Relaxed structures: Co

In pure Co, the spins of the Co atoms were started parallel, alternating in sign from one plane of Co to the next, or absent. The atoms, the lattice and the sizes of the moments relaxed in each state.

Co (Fm-3m), spins ferromagnetic, relaxed in PBE (VASP):
{"group": "Fm-3m", "cell": {"a": 3.518}, "sites": [["Co", "4a", 0, 0, 0]]}

Co (Fm-3m), spins ferromagnetic, relaxed in LDA (ABINIT):
{"group": "Fm-3m", "cell": {"a": 3.423}, "sites": [["Co", "4a", 0, 0, 0]]}

Co (Fm-3m), spins alternating (001) planes, relaxed in PBE (VASP):
{"group": "Fm-3m", "cell": {"a": 3.45}, "sites": [["Co", "4a", 0, 0, 0]]}

Co (Fm-3m), spins alternating (111) planes, relaxed in PBE (VASP):
{"group": "Fm-3m", "cell": {"a": 3.449}, "sites": [["Co", "4a", 0, 0, 0]]}

Co (Fm-3m), no spin, relaxed in PBE (VASP):
{"group": "Fm-3m", "cell": {"a": 3.45}, "sites": [["Co", "4a", 0, 0, 0]]}

Co (Fm-3m), no spin, relaxed in LDA (ABINIT):
{"group": "Fm-3m", "cell": {"a": 3.371}, "sites": [["Co", "4a", 0, 0, 0]]}
